Relaxed structures: Na

In pure Na, a fraction x of the Na atoms was replaced by Li. Every composition used one cell of 8 atoms, and the atoms and the lattice relaxed.

Na (Im-3m), relaxed in AM05 (VASP):
{"group": "Im-3m", "cell": {"a": 4.173}, "sites": [["Na", "2a", 0, 0, 0]]}

Na (Im-3m), relaxed in WC (SIESTA):
{"group": "Im-3m", "cell": {"a": 4.172}, "sites": [["Na", "2a", 0, 0, 0]]}

Na5Li3 (Im-3m), relaxed in AM05 (VASP):
{"group": "Im-3m", "cell": {"a": 7.877}, "sites": [["Li", "6b", 0, 0, 0.5], ["Na", "2a", 0, 0, 0], ["Na", "8c", 0.25, 0.25, 0.25]]}

Na5Li3 (Im-3m), relaxed in mBEEF (VASP):
{"group": "Im-3m", "cell": {"a": 7.795}, "sites": [["Li", "6b", 0, 0, 0.5], ["Na", "2a", 0, 0, 0], ["Na", "8c", 0.25, 0.25, 0.25]]}

Na5Li3 (Im-3m), relaxed in HSE06 (VASP):
{"group": "Im-3m", "cell": {"a": 7.936}, "sites": [["Li", "6b", 0, 0, 0.5], ["Na", "2a", 0, 0, 0], ["Na", "8c", 0.25, 0.25, 0.25]]}

Na5Li3 (Im-3m), relaxed in WC (SIESTA):
{"group": "Im-3m", "cell": {"a": 7.882}, "sites": [["Li", "6b", 0, 0, 0.5], ["Na", "2a", 0, 0, 0], ["Na", "8c", 0.25, 0.25, 0.25]]}

NaLi7 (Im-3m), relaxed in PBEsol (GPAW):
{"group": "Im-3m", "cell": {"a": 7.096}, "sites": [["Li", "6b", 0, 0, 0.5], ["Li", "8c", 0.25, 0.25, 0.25], ["Na", "2a", 0, 0, 0]]}

NaLi7 (Im-3m), relaxed in AM05 (VASP):
{"group": "Im-3m", "cell": {"a": 7.141}, "sites": [["Li", "6b", 0, 0, 0.5], ["Li", "8c", 0.25, 0.25, 0.25], ["Na", "2a", 0, 0, 0]]}

NaLi7 (Im-3m), relaxed in r2SCAN (GPAW):
{"group": "Im-3m", "cell": {"a": 7.186}, "sites": [["Li", "6b", 0, 0, 0.5], ["Li", "8c", 0.25, 0.25, 0.25], ["Na", "2a", 0, 0, 0]]}

NaLi7 (Im-3m), relaxed in mBEEF (VASP):
{"group": "Im-3m", "cell": {"a": 6.934}, "sites": [["Li", "6b", 0, 0, 0.5], ["Li", "8c", 0.25, 0.25, 0.25], ["Na", "2a", 0, 0, 0]]}

NaLi7 (Im-3m), relaxed in HSE06 (VASP):
{"group": "Im-3m", "cell": {"a": 7.133}, "sites": [["Li", "6b", 0, 0, 0.5], ["Li", "8c", 0.25, 0.25, 0.25], ["Na", "2a", 0, 0, 0]]}

NaLi7 (Im-3m), relaxed in WC (SIESTA):
{"group": "Im-3m", "cell": {"a": 7.102}, "sites": [["Li", "6b", 0, 0, 0.5], ["Li", "8c", 0.25, 0.25, 0.25], ["Na", "2a", 0, 0, 0]]}

Li (Im-3m), relaxed in AM05 (VASP):
{"group": "Im-3m", "cell": {"a": 3.47}, "sites": [["Li", "2a", 0, 0, 0]]}

Li (Im-3m), relaxed in mBEEF (VASP):
{"group": "Im-3m", "cell": {"a": 3.389}, "sites": [["Li", "2a", 0, 0, 0]]}

Li (Im-3m), relaxed in HSE06 (VASP):
{"group": "Im-3m", "cell": {"a": 3.457}, "sites": [["Li", "2a", 0, 0, 0]]}

Li (Im-3m), relaxed in WC (SIESTA):
{"group": "Im-3m", "cell": {"a": 3.437}, "sites": [["Li", "2a", 0, 0, 0]]}
